Relaxed structures from a DFT study of Mg on Ga's site in GaSb (F-43m)

They can include metastable forms, forms that only their symmetry keeps from distorting, and reference structures, such as a clean host or a free molecule. Many lattices were held, and may come from another functional.

A supercell with the defect (31 Ga, 1 Mg and 32 Sb atoms, charge -1), relaxed in r2SCAN:
64
Lattice="0 12.2716 0 -12.2716 0 0 0 0 12.2716" pbc="T T T"
Mg 0 -0.001 0
Ga -9.195 3.076 0.032
Ga 0.001 6.136 0.001
Ga -3.079 9.192 0.033
Ga -6.136 12.269 0.002
Sb -4.59 1.53 1.531
Sb -7.657 4.616 1.534
Sb -1.53 4.59 1.53
Sb -10.74 7.683 1.532
Sb -4.616 7.654 1.534
Sb -7.68 10.74 1.532
Sb -10.695 1.576 1.579
Sb -1.577 10.694 1.577
Ga -9.194 0.03 3.08
Ga -12.242 3.077 3.079
Ga -6.131 3.062 3.062
Ga -9.21 6.14 3.064
Ga -3.063 6.129 3.062
Ga -6.141 9.207 3.064
Ga -0.031 9.194 3.079
Ga -3.078 12.239 3.079
Sb -7.656 1.537 4.615
Sb -1.53 1.529 4.592
Sb -10.738 4.617 4.615
Sb -4.599 4.599 4.6
Sb -7.671 7.671 4.601
Sb -1.536 7.658 4.614
Sb -10.739 10.74 4.592
Sb -4.615 10.737 4.616
Ga -12.27 -0.001 6.138
Ga -6.135 0.002 6.135
Ga -9.211 3.063 6.141
Ga -3.061 3.062 6.132
Ga -6.135 6.134 6.136
Ga -0.001 6.138 6.135
Ga -9.208 9.208 6.132
Ga -3.063 9.209 6.142
Sb -10.74 1.532 7.682
Sb -4.615 1.536 7.657
Sb -7.671 4.599 7.671
Sb -1.534 4.619 7.656
Sb -10.736 7.657 7.657
Sb -4.599 7.672 7.672
Sb -7.653 10.737 7.654
Sb -1.531 10.742 7.682
Ga -3.078 0.031 9.195
Ga -6.142 3.061 9.211
Ga -0.032 3.079 9.194
Ga -9.21 6.129 9.209
Ga -3.063 6.141 9.21
Ga -12.242 9.193 9.195
Ga -6.131 9.209 9.209
Ga -9.193 12.239 9.193
Sb -7.681 1.53 10.742
Sb -1.576 1.579 10.695
Sb -10.74 4.59 10.741
Sb -4.615 4.616 10.736
Sb -7.657 7.657 10.735
Sb -1.53 7.682 10.742
Sb -10.693 10.694 10.694
Sb -4.59 10.74 10.741
Ga -3.079 3.078 12.242
Ga -9.194 9.193 12.241
Ga -6.139 6.135 12.27

A supercell with the defect (107 Ga, 1 Mg and 108 Sb atoms, charge -1), relaxed in r2SCAN:
216
Lattice="0 18.4074 0 -18.4074 0 0 0 0 18.4074" pbc="T T T"
Ga -12.281 0 0
Ga -6.126 0 0
Mg 0 0 0
Ga -15.325 3.082 0.033
Ga -9.203 3.067 0
Ga 0 6.127 0
Ga -12.257 6.151 0.002
Ga -15.34 9.204 0
Ga -9.203 9.204 0
Ga -3.067 9.204 0
Ga -6.15 12.258 0.002
Ga 0 12.281 0
Ga -9.203 15.341 0
Ga -3.081 15.326 0.033
Sb -10.74 1.533 1.534
Sb -4.588 1.531 1.532
Sb -13.783 4.624 1.534
Sb -7.669 4.601 1.535
Sb -1.531 4.587 1.532
Sb -16.874 7.668 1.534
Sb -10.73 7.677 1.538
Sb -4.602 7.668 1.535
Sb -13.807 10.738 1.535
Sb -7.678 10.73 1.538
Sb -1.534 10.739 1.534
Sb -16.877 13.82 1.532
Sb -10.739 13.806 1.535
Sb -4.625 13.782 1.534
Sb -13.82 16.876 1.532
Sb -7.668 16.874 1.534
Sb -16.826 1.582 1.582
Sb -1.582 16.825 1.582
Ga -15.325 0.034 3.081
Ga -9.203 0 3.066
Ga -18.374 3.082 3.081
Ga -12.271 3.07 3.07
Ga -6.126 3.06 3.059
Ga -15.337 6.137 3.07
Ga -9.201 6.134 3.068
Ga -3.059 6.127 3.059
Ga -12.273 9.206 3.068
Ga -6.134 9.202 3.068
Ga 0 9.204 3.066
Ga -15.347 12.281 3.059
Ga -9.206 12.274 3.068
Ga -3.07 12.271 3.07
Ga -12.28 15.348 3.059
Ga -6.136 15.338 3.07
Ga -0.033 15.326 3.081
Ga -3.081 18.374 3.081
Sb -13.783 1.533 4.625
Sb -7.669 1.534 4.602
Sb -1.531 1.531 4.588
Sb -16.874 4.624 4.625
Sb -10.736 4.603 4.603
Sb -4.6 4.599 4.6
Sb -13.805 7.671 4.603
Sb -7.669 7.668 4.603
Sb -1.535 7.668 4.602
Sb -16.873 10.738 4.602
Sb -10.739 10.738 4.603
Sb -4.603 10.735 4.603
Sb -13.808 13.808 4.6
Sb -7.672 13.804 4.603
Sb -1.534 13.782 4.625
Sb -16.877 16.876 4.588
Sb -10.739 16.873 4.602
Sb -4.625 16.874 4.625
Ga -12.257 0.002 6.15
Ga -6.15 -0.002 6.15
Ga 0 0 6.126
Ga -15.337 3.07 6.136
Ga -9.201 3.069 6.134
Ga -3.059 3.06 6.126
Ga -12.271 6.136 6.135
Ga -6.133 6.133 6.133
Ga -18.405 6.151 6.15
Ga -15.339 9.206 6.134
Ga -9.203 9.204 6.134
Ga -3.068 9.202 6.134
Ga -12.274 12.275 6.133
Ga -6.135 12.272 6.135
Ga -0.002 12.258 6.15
Ga -15.347 15.348 6.126
Ga -9.206 15.339 6.134
Ga -3.07 15.338 6.136
Sb -16.874 1.533 7.668
Sb -10.73 1.537 7.678
Sb -4.602 1.534 7.669
Sb -13.805 4.603 7.672
Sb -7.669 4.602 7.669
Sb -1.535 4.601 7.669
Sb -16.87 7.677 7.678
Sb -10.738 7.67 7.67
Sb -4.603 7.668 7.669
Sb -13.805 10.738 7.669
Sb -7.67 10.737 7.67
Sb -1.538 10.73 7.678
Sb -16.873 13.806 7.669
Sb -10.739 13.805 7.669
Sb -4.603 13.804 7.672
Sb -13.807 16.873 7.669
Sb -7.678 16.869 7.678
Sb -1.534 16.874 7.668
Ga -15.34 0 9.203
Ga -9.203 0 9.203
Ga -3.067 0 9.203
Ga -12.273 3.069 9.206
Ga -6.134 3.069 9.201
Ga 0 3.067 9.203
Ga -15.339 6.134 9.206
Ga -9.203 6.135 9.203
Ga -3.068 6.134 9.201
Ga -12.272 9.204 9.203
Ga -6.134 9.204 9.203
Ga 0 9.204 9.203
Ga -15.339 12.274 9.201
Ga -9.203 12.273 9.203
Ga -3.068 12.274 9.206
Ga -12.273 15.339 9.201
Ga -6.134 15.339 9.206
Ga 0 15.341 9.203
Sb -13.807 1.534 10.739
Sb -7.678 1.537 10.73
Sb -1.534 1.533 10.74
Sb -16.873 4.601 10.739
Sb -10.739 4.602 10.739
Sb -4.603 4.603 10.736
Sb -13.805 7.668 10.739
Sb -7.67 7.67 10.738
Sb -1.538 7.677 10.73
Sb -16.87 10.73 10.73
Sb -10.738 10.737 10.738
Sb -4.603 10.738 10.739
Sb -13.805 13.804 10.736
Sb -7.669 13.805 10.739
Sb -1.535 13.806 10.739
Sb -16.874 16.874 10.74
Sb -10.73 16.869 10.73
Sb -4.602 16.873 10.739
Ga -12.257 -0.002 12.257
Ga -6.15 0.002 12.257
Ga 0 0 12.281
Ga -15.347 3.06 12.28
Ga -9.206 3.069 12.273
Ga -3.07 3.07 12.27
Ga -12.274 6.133 12.274
Ga -6.135 6.136 12.271
Ga -0.002 6.151 12.257
Ga -15.339 9.202 12.273
Ga -9.203 9.204 12.272
Ga -3.068 9.206 12.273
Ga -18.405 12.258 12.257
Ga -12.271 12.272 12.271
Ga -6.133 12.275 12.274
Ga -15.337 15.338 12.27
Ga -9.201 15.339 12.273
Ga -3.059 15.348 12.28
Sb -16.877 1.531 13.82
Sb -10.739 1.534 13.807
Sb -4.625 1.533 13.783
Sb -13.808 4.599 13.808
Sb -7.672 4.603 13.805
Sb -1.534 4.624 13.783
Sb -16.873 7.668 13.807
Sb -10.739 7.668 13.805
Sb -4.603 7.671 13.805
Sb -13.805 10.735 13.805
Sb -7.669 10.738 13.805
Sb -1.535 10.738 13.807
Sb -16.874 13.782 13.783
Sb -10.736 13.804 13.805
Sb -4.6 13.808 13.808
Sb -13.783 16.874 13.783
Sb -7.669 16.873 13.807
Sb -1.531 16.876 13.82
Ga -9.203 0 15.34
Ga -3.081 0.034 15.325
Ga -12.28 3.06 15.347
Ga -6.136 3.07 15.337
Ga -0.033 3.082 15.325
Ga -15.347 6.127 15.347
Ga -9.206 6.134 15.338
Ga -3.07 6.137 15.337
Ga -12.273 9.202 15.338
Ga -6.134 9.206 15.338
Ga 0 9.204 15.34
Ga -15.337 12.271 15.337
Ga -9.201 12.274 15.338
Ga -3.059 12.281 15.347
Ga -18.374 15.326 15.325
Ga -12.271 15.338 15.337
Ga -6.126 15.348 15.347
Ga -15.325 18.374 15.325
Sb -1.582 1.582 16.826
Sb -16.826 16.825 16.826
Sb -13.82 1.531 16.877
Sb -7.668 1.533 16.874
Sb -16.877 4.587 16.877
Sb -10.739 4.601 16.873
Sb -4.625 4.624 16.874
Sb -13.807 7.668 16.873
Sb -7.678 7.677 16.87
Sb -1.534 7.668 16.874
Sb -16.874 10.739 16.874
Sb -10.73 10.73 16.87
Sb -4.602 10.738 16.873
Sb -13.783 13.782 16.874
Sb -7.669 13.806 16.873
Sb -1.531 13.82 16.877
Sb -10.74 16.874 16.874
Sb -4.588 16.876 16.877
Ga -3.081 3.082 18.374
Ga -6.15 6.151 18.405
Ga -12.257 12.258 18.405
Ga -15.325 15.326 18.374

A supercell with the defect (31 Ga, 1 Mg and 32 Sb atoms, charge -1), relaxed in HSE06 with r2SCAN's correction to the forces for the k-mesh:
64
Lattice="0 12.2056 0 -12.2056 0 0 0 0 12.2056" pbc="T T T"
Ga -6.103 -0.001 0.001
Ga -9.144 3.061 0.028
Ga -6.104 6.102 0
Ga 0 6.102 0
Ga -3.063 9.143 0.029
Mg -0.002 12.204 0.003
Sb -4.568 1.524 1.524
Sb -7.615 4.59 1.526
Sb -1.524 4.568 1.524
Sb -10.682 7.638 1.524
Sb -4.591 7.615 1.527
Sb -7.637 10.682 1.524
Sb -10.633 1.573 1.572
Sb -1.574 10.632 1.574
Ga -6.099 3.047 3.048
Ga -9.159 6.106 3.048
Ga -3.047 6.099 3.048
Ga -6.107 9.158 3.048
Ga -9.144 0.028 3.062
Ga -12.178 3.061 3.062
Ga -0.029 9.144 3.063
Ga -3.062 12.177 3.063
Sb -7.614 1.526 4.591
Sb -1.523 1.524 4.568
Sb -10.679 4.59 4.59
Sb -4.575 4.575 4.575
Sb -7.63 7.63 4.576
Sb -1.526 7.615 4.591
Sb -10.681 10.682 4.569
Sb -4.591 10.679 4.591
Ga -6.103 -0.001 6.104
Ga 0 -0.001 6.104
Ga -9.158 3.047 6.106
Ga -3.047 3.046 6.1
Ga -6.102 6.102 6.103
Ga 0 6.102 6.104
Ga -9.159 9.158 6.1
Ga -3.047 9.158 6.107
Sb -10.681 1.524 7.637
Sb -4.59 1.526 7.615
Sb -7.629 4.576 7.63
Sb -1.526 4.59 7.616
Sb -10.679 7.616 7.616
Sb -4.575 7.63 7.63
Sb -7.615 10.679 7.616
Sb -1.524 10.682 7.637
Ga -3.061 0.028 9.145
Ga -0.027 3.061 9.145
Ga -12.178 9.144 9.145
Ga -9.144 12.178 9.145
Ga -6.106 3.047 9.159
Ga -9.158 6.099 9.159
Ga -3.047 6.106 9.159
Ga -6.1 9.158 9.159
Sb -1.571 1.572 10.633
Sb -10.633 10.635 10.634
Sb -7.636 1.524 10.682
Sb -10.681 4.569 10.682
Sb -4.59 4.59 10.68
Sb -7.615 7.616 10.68
Sb -1.524 7.637 10.682
Sb -4.568 10.682 10.682
Ga -3.061 3.06 12.178
Ga -9.145 9.144 12.178

A supercell with the defect (31 Ga, 1 Mg and 32 Sb atoms, charge -1), relaxed in PBEsol with r2SCAN's correction to the forces for the k-mesh:
64
Lattice="0 12.2541 0 -12.2541 0 0 0 0 12.2541" pbc="T T T"
Ga -6.127 -0.001 0
Ga -9.181 3.073 0.03
Ga -6.127 6.128 0.001
Ga 0 6.128 0
Ga -3.075 9.179 0.029
Mg -0.001 12.252 0.002
Sb -4.584 1.529 1.529
Sb -7.645 4.61 1.532
Sb -1.528 4.584 1.529
Sb -4.607 7.646 1.533
Sb -10.724 7.671 1.53
Sb -7.669 10.725 1.53
Sb -10.68 1.574 1.575
Sb -1.576 10.679 1.576
Ga -9.18 0.029 3.075
Ga -12.225 3.073 3.075
Ga -6.123 3.059 3.058
Ga -9.196 6.131 3.059
Ga -3.058 6.121 3.058
Ga -6.131 9.195 3.059
Ga -0.029 9.181 3.074
Ga -3.075 12.225 3.075
Sb -7.644 1.533 4.609
Sb -1.529 1.53 4.584
Sb -10.722 4.609 4.609
Sb -4.593 4.593 4.593
Sb -1.532 7.646 4.607
Sb -7.66 7.661 4.594
Sb -10.723 10.725 4.585
Sb -4.609 10.722 4.61
Ga -6.127 0 6.128
Ga 0 0 6.127
Ga -9.197 3.057 6.132
Ga -3.058 3.058 6.124
Ga -6.127 6.126 6.127
Ga 0 6.128 6.127
Ga -9.196 9.195 6.124
Ga -3.058 9.195 6.131
Sb -4.609 1.533 7.646
Sb -1.531 4.61 7.645
Sb -10.721 7.645 7.647
Sb -7.645 10.722 7.646
Sb -10.726 1.529 7.671
Sb -7.66 4.593 7.661
Sb -4.593 7.661 7.66
Sb -1.529 10.725 7.669
Ga -3.074 0.029 9.18
Ga -6.132 3.057 9.198
Ga -0.03 3.074 9.181
Ga -9.196 6.12 9.197
Ga -3.059 6.131 9.196
Ga -12.225 9.18 9.181
Ga -6.123 9.195 9.196
Ga -9.181 12.224 9.181
Sb -7.67 1.529 10.726
Sb -1.574 1.574 10.68
Sb -10.725 4.583 10.726
Sb -4.609 4.609 10.722
Sb -7.645 7.645 10.721
Sb -1.53 7.67 10.725
Sb -10.679 10.679 10.681
Sb -4.584 10.725 10.724
Ga -3.074 3.073 12.225
Ga -9.179 9.18 12.226
